Relaxed structures: LaAg2Zn

One point defect at a time was put into LaAg2Zn: Zn vacancy; Ag-on-Zn antisite; Zn-on-La antisite. The perfect cell has 32 atoms. Its lattice was held, and the atoms relaxed.

LaAg2Zn (R-3m), relaxed in r2SCAN+D3(BJ):
{"group": "R-3m", "cell": {"a": 4.596, "c": 14.49}, "sites": [["Ag", "6c", 0, 0, 0.2123], ["La", "3a", 0, 0, 0], ["Zn", "3b", 0, 0, 0.5]]}

A neutral Zn vacancy in LaAg2Zn (R-3m), 32-atom cell, relaxed in r2SCAN:
{"group": "R-3m", "cell": {"a": 9.239, "c": 29.377}, "sites": [["Ag", "6c", 0, 0, 0.1419], ["Ag", "6c", 0, 0, 0.3536], ["Ag", "18h", 0.0004, 0.5002, 0.6438], ["Ag", "18h", 0.0034, 0.5017, 0.1452], ["La", "6c", 0, 0, 0.2484], ["La", "18h", 0.0011, 0.5006, 0.2508], ["Zn", "3a", 0, 0, 0], ["Zn", "9d", 0, 0.5, 0.5], ["Zn", "9e", 0, 0.5, 0]]}

A neutral Zn vacancy in LaAg2Zn (R-3m), 32-atom cell, relaxed in PBEsol:
{"group": "R-3m", "cell": {"a": 9.147, "c": 28.876}, "sites": [["Ag", "6c", 0, 0, 0.1464], ["Ag", "6c", 0, 0, 0.3587], ["Ag", "18h", 0.0005, 0.5003, 0.1434], ["Ag", "18h", 0.004, 0.502, 0.6449], ["La", "6c", 0, 0, 0.2519], ["La", "18h", 0.002, 0.501, 0.7508], ["Zn", "3b", 0, 0, 0.5], ["Zn", "9d", 0, 0.5, 0.5], ["Zn", "9e", 0, 0.5, 0]]}

A neutral Zn vacancy in LaAg2Zn (R-3m), 32-atom cell, relaxed in r2SCAN+D3(BJ):
{"group": "R-3m", "cell": {"a": 9.191, "c": 28.979}, "sites": [["Ag", "6c", 0, 0, 0.1409], ["Ag", "6c", 0, 0, 0.3538], ["Ag", "18h", 0.0006, 0.5003, 0.6431], ["Ag", "18h", 0.0042, 0.5021, 0.1446], ["La", "6c", 0, 0, 0.248], ["La", "18h", 0.0021, 0.5011, 0.2509], ["Zn", "3a", 0, 0, 0], ["Zn", "9d", 0, 0.5, 0.5], ["Zn", "9e", 0, 0.5, 0]]}

A neutral Ag-on-Zn antisite in LaAg2Zn (R-3m), 32-atom cell, relaxed in r2SCAN:
{"group": "R-3m", "cell": {"a": 9.239, "c": 29.377}, "sites": [["Ag", "3b", 0, 0, 0.5], ["Ag", "6c", 0, 0, 0.1433], ["Ag", "6c", 0, 0, 0.3551], ["Ag", "18h", 0.0006, 0.5003, 0.6444], ["Ag", "18h", 0.0068, 0.5034, 0.8559], ["La", "6c", 0, 0, 0.25], ["La", "18h", 0.0008, 0.5004, 0.2501], ["Zn", "3a", 0, 0, 0], ["Zn", "9d", 0, 0.5, 0.5], ["Zn", "9e", 0, 0.5, 0]]}

A neutral Ag-on-Zn antisite in LaAg2Zn (R-3m), 32-atom cell, relaxed in PBEsol:
{"group": "R-3m", "cell": {"a": 9.147, "c": 28.876}, "sites": [["Ag", "3a", 0, 0, 0], ["Ag", "6c", 0, 0, 0.1446], ["Ag", "6c", 0, 0, 0.357], ["Ag", "18h", 0.0006, 0.5003, 0.144], ["Ag", "18h", 0.0067, 0.5033, 0.3563], ["La", "6c", 0, 0, 0.25], ["La", "18h", 0.0015, 0.5008, 0.75], ["Zn", "3b", 0, 0, 0.5], ["Zn", "9d", 0, 0.5, 0.5], ["Zn", "9e", 0, 0.5, 0]]}

A neutral Ag-on-Zn antisite in LaAg2Zn (R-3m), 32-atom cell, relaxed in r2SCAN+D3(BJ):
{"group": "R-3m", "cell": {"a": 9.191, "c": 28.979}, "sites": [["Ag", "3b", 0, 0, 0.5], ["Ag", "6c", 0, 0, 0.1426], ["Ag", "6c", 0, 0, 0.3557], ["Ag", "18h", 0.0007, 0.5004, 0.6437], ["Ag", "18h", 0.0069, 0.5034, 0.8566], ["La", "6c", 0, 0, 0.25], ["La", "18h", 0.001, 0.5005, 0.2501], ["Zn", "3a", 0, 0, 0], ["Zn", "9d", 0, 0.5, 0.5], ["Zn", "9e", 0, 0.5, 0]]}

A neutral Zn-on-La antisite in LaAg2Zn (R-3m), 32-atom cell, relaxed in r2SCAN:
{"group": "R-3m", "cell": {"a": 9.239, "c": 29.377}, "sites": [["Ag", "6c", 0, 0, 0.0943], ["Ag", "6c", 0, 0, 0.3937], ["Ag", "18h", 0.0051, 0.5025, 0.8949], ["Ag", "18h", 0.0116, 0.5058, 0.6089], ["La", "3b", 0, 0, 0.5], ["La", "9d", 0, 0.5, 0.5], ["La", "9e", 0, 0.5, 0], ["Zn", "3a", 0, 0, 0], ["Zn", "6c", 0, 0, 0.2644], ["Zn", "18h", 0.0015, 0.5008, 0.2397]]}

A neutral Zn-on-La antisite in LaAg2Zn (R-3m), 32-atom cell, relaxed in PBEsol:
{"group": "R-3m", "cell": {"a": 9.147, "c": 28.876}, "sites": [["Ag", "6c", 0, 0, 0.0958], ["Ag", "6c", 0, 0, 0.3933], ["Ag", "18h", 0.0053, 0.5027, 0.8946], ["Ag", "18h", 0.0125, 0.5063, 0.6096], ["La", "3b", 0, 0, 0.5], ["La", "9d", 0, 0.5, 0.5], ["La", "9e", 0, 0.5, 0], ["Zn", "3a", 0, 0, 0], ["Zn", "6c", 0, 0, 0.2625], ["Zn", "18h", 0.0021, 0.501, 0.2415]]}

A neutral Zn-on-La antisite in LaAg2Zn (R-3m), 32-atom cell, relaxed in r2SCAN+D3(BJ):
{"group": "R-3m", "cell": {"a": 9.191, "c": 28.979}, "sites": [["Ag", "6c", 0, 0, 0.0963], ["Ag", "6c", 0, 0, 0.393], ["Ag", "18h", 0.0064, 0.5032, 0.8945], ["Ag", "18h", 0.0165, 0.5083, 0.6108], ["La", "3b", 0, 0, 0.5], ["La", "9d", 0, 0.5, 0.5], ["La", "9e", 0, 0.5, 0], ["Zn", "3a", 0, 0, 0], ["Zn", "6c", 0, 0, 0.2645], ["Zn", "18h", 0.0022, 0.5011, 0.24]]}
